Relaxed structures: Ga2PAs

In Ga2PAs, every Ga atom was replaced by Al or In. Each began in the structure of Ga2PAs, and the atoms and the lattice relaxed within its symmetry.

Ga2PAs (R-3m), relaxed in r2SCAN (VASP):
{"group": "R-3m", "cell": {"a": 3.925, "c": 39.027}, "sites": [["As", "6c", 0, 0, 0.2788], ["Ga", "6c", 0, 0, 0.0314], ["Ga", "6c", 0, 0, 0.4684], ["P", "6c", 0, 0, 0.2192]]}

Ga2PAs (R-3m), relaxed in PBEsol (VASP):
{"group": "R-3m", "cell": {"a": 3.916, "c": 38.976}, "sites": [["As", "6c", 0, 0, 0.2789], ["Ga", "6c", 0, 0, 0.0314], ["Ga", "6c", 0, 0, 0.4685], ["P", "6c", 0, 0, 0.219]]}

Ga2PAs (R-3m), relaxed in SCAN+rVV10 (VASP):
{"group": "R-3m", "cell": {"a": 3.913, "c": 38.911}, "sites": [["As", "6c", 0, 0, 0.2789], ["Ga", "6c", 0, 0, 0.0314], ["Ga", "6c", 0, 0, 0.4685], ["P", "6c", 0, 0, 0.2192]]}

Ga2PAs (R-3m), relaxed in optB88-vdW (SIESTA):
{"group": "R-3m", "cell": {"a": 4.003, "c": 39.723}, "sites": [["As", "6c", 0, 0, 0.279], ["Ga", "6c", 0, 0, 0.0313], ["Ga", "6c", 0, 0, 0.4686], ["P", "6c", 0, 0, 0.219]]}

Al2PAs (R-3m), relaxed in r2SCAN (VASP):
{"group": "R-3m", "cell": {"a": 3.941, "c": 39.996}, "sites": [["Al", "6c", 0, 0, 0.0325], ["Al", "6c", 0, 0, 0.4674], ["As", "6c", 0, 0, 0.2783], ["P", "6c", 0, 0, 0.2196]]}

Al2PAs (R-3m), relaxed in PBEsol (VASP):
{"group": "R-3m", "cell": {"a": 3.936, "c": 40.03}, "sites": [["Al", "6c", 0, 0, 0.0324], ["Al", "6c", 0, 0, 0.4675], ["As", "6c", 0, 0, 0.2782], ["P", "6c", 0, 0, 0.2195]]}

Al2PAs (R-3m), relaxed in SCAN+rVV10 (VASP):
{"group": "R-3m", "cell": {"a": 3.93, "c": 39.913}, "sites": [["Al", "6c", 0, 0, 0.0324], ["Al", "6c", 0, 0, 0.4674], ["As", "6c", 0, 0, 0.2784], ["P", "6c", 0, 0, 0.2197]]}

Al2PAs (R-3m), relaxed in optB88-vdW (SIESTA):
{"group": "R-3m", "cell": {"a": 3.995, "c": 40.508}, "sites": [["Al", "6c", 0, 0, 0.0323], ["Al", "6c", 0, 0, 0.4676], ["As", "6c", 0, 0, 0.2786], ["P", "6c", 0, 0, 0.2192]]}

In2PAs (R-3m), relaxed in r2SCAN (VASP):
{"group": "R-3m", "cell": {"a": 4.236, "c": 42.368}, "sites": [["As", "6c", 0, 0, 0.2765], ["In", "6c", 0, 0, 0.0331], ["In", "6c", 0, 0, 0.4667], ["P", "6c", 0, 0, 0.2216]]}

In2PAs (R-3m), relaxed in PBEsol (VASP):
{"group": "R-3m", "cell": {"a": 4.218, "c": 42.165}, "sites": [["As", "6c", 0, 0, 0.2766], ["In", "6c", 0, 0, 0.0331], ["In", "6c", 0, 0, 0.4668], ["P", "6c", 0, 0, 0.2213]]}

In2PAs (R-3m), relaxed in SCAN+rVV10 (VASP):
{"group": "R-3m", "cell": {"a": 4.207, "c": 42.116}, "sites": [["As", "6c", 0, 0, 0.2766], ["In", "6c", 0, 0, 0.0329], ["In", "6c", 0, 0, 0.467], ["P", "6c", 0, 0, 0.2214]]}

In2PAs (R-3m), relaxed in optB88-vdW (SIESTA):
{"group": "R-3m", "cell": {"a": 4.306, "c": 42.962}, "sites": [["As", "6c", 0, 0, 0.2767], ["In", "6c", 0, 0, 0.033], ["In", "6c", 0, 0, 0.4669], ["P", "6c", 0, 0, 0.2212]]}

Al2PAs (R-3m), held on the lattice of Ga2PAs, relaxed in r2SCAN (VASP):
{"group": "R-3m", "cell": {"a": 3.925, "c": 39.028}, "sites": [["Al", "6c", 0, 0, 0.0325], ["Al", "6c", 0, 0, 0.4674], ["As", "6c", 0, 0, 0.2786], ["P", "6c", 0, 0, 0.2192]]}

Al2PAs (R-3m), held on the lattice of Ga2PAs, relaxed in PBEsol (VASP):
{"group": "R-3m", "cell": {"a": 3.916, "c": 38.976}, "sites": [["Al", "6c", 0, 0, 0.0325], ["Al", "6c", 0, 0, 0.4674], ["As", "6c", 0, 0, 0.2785], ["P", "6c", 0, 0, 0.219]]}

Al2PAs (R-3m), held on the lattice of Ga2PAs, relaxed in SCAN+rVV10 (VASP):
{"group": "R-3m", "cell": {"a": 3.913, "c": 38.908}, "sites": [["Al", "6c", 0, 0, 0.0325], ["Al", "6c", 0, 0, 0.4674], ["As", "6c", 0, 0, 0.2787], ["P", "6c", 0, 0, 0.2192]]}

Al2PAs (R-3m), held on the lattice of Ga2PAs, relaxed in optB88-vdW (SIESTA):
{"group": "R-3m", "cell": {"a": 4.003, "c": 39.728}, "sites": [["Al", "6c", 0, 0, 0.0324], ["Al", "6c", 0, 0, 0.4675], ["As", "6c", 0, 0, 0.2789], ["P", "6c", 0, 0, 0.2189]]}
